Computed properties of TiNbIr2 (P4/mmm)

This crystal was modelled from TiNbRu2 (P4/mmm; itself made from TiRu by substitution) by replacing Ru by Ir.

How was it computed?
The DFT code relaxed the cell in PBEsol, with the DFT code's soft PAW datasets, plane waves to 420 eV, Gaussian smearing of 0.1 eV. A copy was also relaxed with the machine-learned potential PET-OMat-S.

Computing times, on virtual CPUs of a shared Intel Xeon (Granite Rapids) server
Method | k-points | Work | Runs | Total CPU time
PBEsol | 12×12×6 | 4 cells of 4 atoms, relaxed, some with phonons, elastic constants, plasma energy and resistivity | 115 | 10 h
r2SCAN | 12×12×6 | 2 cells of 4 atoms, relaxed, some with phonons, elastic constants, plasma energy and resistivity | 39 | 5.5 h
PET-OMat-S | n/a | 4 cells of 4 atoms, relaxed, some with phonons and elastic constants | 86 | 0.4 min
This crystal was computed as one of a series. A total includes any relaxation, mostly from another method's geometry, and further runs for band edges, spin states, other properties or references, whose cells and meshes can differ.

The plasma energy is the unscreened one, from the bands' slopes on the Fermi surface, which was sampled on a fine grid of its own, and not on the k-mesh. It is not the plasmon's energy, which is shifted by transitions between bands. Among metals that have been measured, Drude fits to optical data mostly come within 10% of such values for simple and noble metals. They are up to about 40% lower for transition metals and their compounds, and lower still for strongly correlated ones. The mean over directions is a root mean square, and can be far from the value in any one direction: here the values in the basal plane and along c differ by a factor of up to 1.5. Spin-orbit coupling can matter with Ir: in tests on metals with 5d elements, it lowered the plasma energy by 5% typically and 17% at most. The resistivity is only the part that phonons cause in a perfect, ordered crystal, by the Boltzmann equation with harmonic phonons and no thermal expansion. In tests, half of 39 compounds measured 1.2 to 2 times PBEsol's, in part from their defects. A third measured more, carbides often several times as much, and a few somewhat less. Spin-orbit coupling is left out, and can matter with Ir: in tests with Ta, W, Re, Ir and Pt, leaving it out put the resistivity 4 to 36% low. The mean over directions is the inverse of the mean conductivity, and is near a polycrystal's value.

Where are the atoms?
The crystal is tetragonal (P4/mmm). Its primitive cell in POSCAR format:
TiNbIr2
1.0
2.8974 0 0
0 2.8974 0
0 0 7.1871
Ti Nb Ir
1 1 2
Direct
0 0 0.5
0 0 0
0.5 0.5 0.7264
0.5 0.5 0.2736

What does the calculation predict?
Property | PBEsol | PET-OMat-S
Formation energy (eV/atom) | −0.709 | −0.711
Volume per atom (Å³) | 15.08 | 15.63
Resistivity from phonons at 300 K (mean over directions), in μΩ cm | 15.2 | n/a
Drude plasma energy (mean over directions), in eV | 5.06 | n/a

It has no band gap in PBEsol, and the states at the Fermi level are mainly Nb d, Ti d and Ir d.

What is known of its stability?
At 0 K, PBEsol finds no imaginary vibration in a supercell of 72 atoms.